Monoclinic MgRuO4F from first principles

This crystal was built from CaRuO4F (C2/m) by replacing Ca by Mg.

How was it computed?
The geometry is from PBEsol (420 eV cutoff) under symmetry constraints. Values from the machine-learned potential SevenNet-l3i5 and r2SCAN follow a separate relaxation.

Computing times, on virtual CPUs of a shared AMD EPYC server
Method | k-points | One run
PBEsol | 5×5×4 | 80 s on 1 CPU
r2SCAN | 5×5×4 | 78 s on 1 CPU
HSE06 | 5×5×4 | 1.7 min on 8 CPUs
HISS | 5×5×4 | 3.3 min on 6 CPUs
SevenNet-l3i5 | n/a | under 1 s on 1 CPU
PBEsol+DMFT (w2dynamics) | 6×6×6 | not given
One run is the wall time to compute the 14-atom cell from scratch, at fixed geometry with those k-points, plus any analysis of its bands, orbitals and charges, which differs between methods. DMFT's k-points and times are for primitive cells, which can have fewer atoms, and one run covers its bands and all the iterations of its loop.

An atom moved by 0.9 Å as the cell relaxed, so its bonds may not be those that it was built with. The cell's proportions changed by 50% as it relaxed. PBEsol often misses the gap of magnetic compounds like this one. The density of states is a broadened average over interpolated bands, and can be 20% or more from the value at the Fermi level itself. Bulk MgRuO4F was computed with parallel spins. At its relaxed geometry under PBEsol, the lower of two antiparallel starts ends within 15 meV per magnetic atom, so the true order is left open.

What does the calculation predict?
Method | Formation energy (eV/atom) | Spin moment per atom (μB) | Volume per atom (Å³) | Density of states within 0.4 eV of E_F (states/eV per atom)
PBEsol | −1.533 | 0.14 | 15.38 | 0.50
SevenNet-l3i5 | −1.529 | n/a | 16.54 | n/a
r2SCAN | −1.639 | 0.14 | 15.00 | 0.34

It has no band gap in PBEsol, and the states at the Fermi level are mainly O p and Ru d. Dynamical mean-field theory (PBEsol+DMFT in w2dynamics; U = 4.8 eV and J = 0.62 eV on Ru d; a static U of 12 eV on F p and 8 eV on O p) describes the paramagnet at 600 K. Such results depend on U and J, and some true Mott insulators stay metals. The paramagnet is a metal whose quasiparticles are damped, so its mass enhancement is rough. It has a mass enhancement of 1.3 and no large unscreened d moment.

What is known of its stability?
At 0 K, PBEsol finds it unstable, with imaginary vibration at the zone centre (down to 33i cm⁻¹).

Where are the atoms?
{"space_group": "C2/m (No. 12)", "abc_angstrom": [8.386, 7.033, 8.399], "angles": [90, 119.63, 90], "sites": [["O", "4i", 0.1881, 0, 0.4531], ["O", "4i", 0.4372, 0, 0.3076], ["O", "8j", 0.1705, 0.2994, 0.2135], ["F", "4i", 0.8893, 0, 0.0628], ["Mg", "4i", 0.1521, 0, 0.1835], ["Ru", "4i", 0.6473, 0, 0.3167]]}